Relaxed structures: MgCdO2

Films of MgCdO2 with (010) faces were cut to different thicknesses. Each has the bulk's composition, and bare surfaces. The in-plane lattice was held at the bulk's, and all atoms relaxed.

MgCdO2 (Pmmn), relaxed in HSE06:
{"group": "Pmmn", "origin": 2, "cell": {"a": 3.122, "b": 4.496, "c": 6.405}, "sites": [["Cd", "2a", 0.25, 0.25, 0.3686], ["Mg", "2a", 0.25, 0.25, 0.8847], ["O", "2b", 0.25, 0.75, 0.3476], ["O", "2b", 0.25, 0.75, 0.8989]]}

MgCdO2 (Pmmn), relaxed in r2SCAN+D3(BJ):
{"group": "Pmmn", "origin": 2, "cell": {"a": 3.105, "b": 4.48, "c": 6.391}, "sites": [["Cd", "2a", 0.25, 0.25, 0.37], ["Mg", "2a", 0.25, 0.25, 0.885], ["O", "2b", 0.25, 0.75, 0.346], ["O", "2b", 0.25, 0.75, 0.899]]}

The (010) surface of MgCdO2 (Pmmn), 4.5 Å film, relaxed in HSE06:
8
Lattice="6.4051 0 0 0 3.1222 0 0 0 15.2455" pbc="T T F"
Cd 3.994 1.561 6.438
O 2.262 0 6.462
O 5.727 0 6.543
Mg 0.795 1.561 6.631
Mg 5.61 0 8.615
O 0.678 1.561 8.703
Cd 2.411 0 8.807
O 4.143 1.561 8.783

The (010) surface of MgCdO2 (Pmmn), 4.5 Å film, relaxed in PBEsol:
8
Lattice="6.4033 0 0 0 3.1236 0 0 0 15.2455" pbc="T T F"
O 2.261 0 6.45
O 5.728 0 6.544
Cd 3.994 1.562 6.451
Mg 0.796 1.562 6.619
Mg 5.607 0 8.626
O 0.675 1.562 8.701
Cd 2.41 0 8.795
O 4.142 1.562 8.796

The (010) surface of MgCdO2 (Pmmn), 4.5 Å film, relaxed in r2SCAN:
8
Lattice="6.4165 0 0 0 3.12 0 0 0 15.2455" pbc="T T F"
Cd 3.999 1.56 6.436
O 2.259 0 6.46
O 5.741 0 6.546
Mg 0.794 1.56 6.622
Mg 5.622 0 8.624
O 0.676 1.56 8.699
Cd 2.417 0 8.809
O 4.158 1.56 8.786

The (010) surface of MgCdO2 (Pmmn), 4.5 Å film, relaxed in r2SCAN+D3(BJ):
8
Lattice="6.3909 0 0 0 3.1053 0 0 0 15.2455" pbc="T T F"
Cd 3.983 1.553 6.433
O 2.249 0 6.457
O 5.718 0 6.545
Mg 0.791 1.553 6.62
Mg 5.6 0 8.626
O 0.672 1.553 8.7
Cd 2.408 0 8.812
O 4.142 1.553 8.788

The (010) surface of MgCdO2 (Pmmn), 6.7 Å film, relaxed in HSE06:
12
Lattice="6.4051 0 0 0 3.1222 0 0 0 17.491" pbc="T T F"
Cd 4.016 1.561 6.427
O 2.255 0 6.464
O 5.728 0 6.573
Mg 0.761 1.561 6.66
Cd 2.425 0 8.745
Mg 5.607 0 8.745
O 0.66 1.561 8.745
O 4.165 1.561 8.745
Mg 0.761 1.561 10.831
O 5.728 0 10.918
O 2.255 0 11.027
Cd 4.016 1.561 11.064

The (010) surface of MgCdO2 (Pmmn), 6.7 Å film, relaxed in PBEsol:
12
Lattice="6.4033 0 0 0 3.1236 0 0 0 17.491" pbc="T T F"
Cd 4.013 1.562 6.432
O 2.254 0 6.459
O 5.728 0 6.575
Mg 0.765 1.562 6.653
Cd 2.426 0 8.745
Mg 5.602 0 8.745
O 0.655 1.562 8.745
O 4.165 1.562 8.745
Mg 0.765 1.562 10.838
O 5.728 0 10.916
O 2.254 0 11.032
Cd 4.013 1.562 11.059

The (010) surface of MgCdO2 (Pmmn), 6.7 Å film, relaxed in r2SCAN:
12
Lattice="6.4165 0 0 0 3.12 0 0 0 17.491" pbc="T T F"
Cd 4.02 1.56 6.423
O 2.252 0 6.459
O 5.742 0 6.577
Mg 0.762 1.56 6.652
Cd 2.434 0 8.745
Mg 5.62 0 8.745
O 0.66 1.56 8.745
O 4.18 1.56 8.745
Mg 0.762 1.56 10.839
O 5.742 0 10.914
O 2.252 0 11.032
Cd 4.02 1.56 11.068

The (010) surface of MgCdO2 (Pmmn), 6.7 Å film, relaxed in r2SCAN+D3(BJ):
12
Lattice="6.3909 0 0 0 3.1053 0 0 0 17.491" pbc="T T F"
Cd 4.003 1.553 6.422
O 2.241 0 6.457
O 5.72 0 6.577
Mg 0.76 1.553 6.652
Cd 2.424 0 8.745
Mg 5.598 0 8.745
O 0.658 1.553 8.745
O 4.164 1.553 8.745
Mg 0.76 1.553 10.839
O 5.72 0 10.914
O 2.241 0 11.034
Cd 4.003 1.553 11.069

The (010) surface of MgCdO2 (Pmmn), 9.0 Å film, relaxed in HSE06:
16
Lattice="6.4051 0 0 0 3.1222 0 0 0 19.7365" pbc="T T F"
Cd 4.019 1.561 6.432
O 2.255 0 6.461
O 5.729 0 6.575
Mg 0.754 1.561 6.66
Cd 2.398 0 8.732
O 4.173 1.561 8.748
Mg 5.634 0 8.763
O 0.655 1.561 8.759
O 2.232 0 10.989
O 5.751 0 10.978
Mg 0.771 1.561 10.973
Cd 4.008 1.561 11.004
Mg 5.651 0 13.076
O 0.676 1.561 13.161
Cd 2.386 0 13.304
O 4.15 1.561 13.276

The (010) surface of MgCdO2 (Pmmn), 9.0 Å film, relaxed in PBEsol:
16
Lattice="6.4033 0 0 0 3.1236 0 0 0 19.7365" pbc="T T F"
Cd 4.017 1.562 6.441
O 2.254 0 6.454
O 5.728 0 6.582
Mg 0.758 1.562 6.658
Cd 2.404 0 8.728
Mg 5.628 0 8.771
O 0.653 1.562 8.762
O 4.174 1.562 8.753
O 2.229 0 10.984
O 5.75 0 10.975
Mg 0.775 1.562 10.965
Cd 4 1.562 11.009
Mg 5.646 0 13.078
O 0.676 1.562 13.154
Cd 2.387 0 13.296
O 4.149 1.562 13.283

The (010) surface of MgCdO2 (Pmmn), 9.0 Å film, relaxed in r2SCAN:
16
Lattice="6.4165 0 0 0 3.12 0 0 0 19.7365" pbc="T T F"
Cd 4.023 1.56 6.428
O 2.251 0 6.455
O 5.743 0 6.58
Mg 0.755 1.56 6.654
Cd 2.408 0 8.731
O 4.188 1.56 8.746
Mg 5.646 0 8.766
O 0.655 1.56 8.759
O 2.229 0 10.991
O 5.761 0 10.977
Mg 0.77 1.56 10.971
Cd 4.008 1.56 11.005
Mg 5.661 0 13.083
O 0.674 1.56 13.157
Cd 2.394 0 13.309
O 4.165 1.56 13.281

The (010) surface of MgCdO2 (Pmmn), 9.0 Å film, relaxed in r2SCAN+D3(BJ):
16
Lattice="6.3909 0 0 0 3.1053 0 0 0 19.7365" pbc="T T F"
Cd 4.006 1.553 6.43
O 2.241 0 6.457
O 5.721 0 6.584
Mg 0.753 1.553 6.657
Cd 2.4 0 8.733
O 4.172 1.553 8.747
Mg 5.624 0 8.769
O 0.653 1.553 8.763
O 2.219 0 10.99
O 5.738 0 10.974
Mg 0.767 1.553 10.968
Cd 3.991 1.553 11.004
Mg 5.638 0 13.079
O 0.67 1.553 13.153
Cd 2.384 0 13.307
O 4.15 1.553 13.28
